Relaxed structures: Ni6BSn2

In Ni6BSn2, every B atom was replaced by C, Al or P. Each began in the structure of Ni6BSn2, and the atoms and the lattice relaxed within its symmetry.

Ni6PSn2 (P-62m), held on the lattice of Ni6BSn2, relaxed in PBE:
{"group": "P-62m", "cell": {"a": 6.542, "c": 3.084}, "sites": [["Ni", "3f", 0, 0.6412, 0], ["Ni", "3g", 0, 0.2422, 0.5], ["P", "1a", 0, 0, 0], ["Sn", "2d", "1/3", "2/3", 0.5]]}
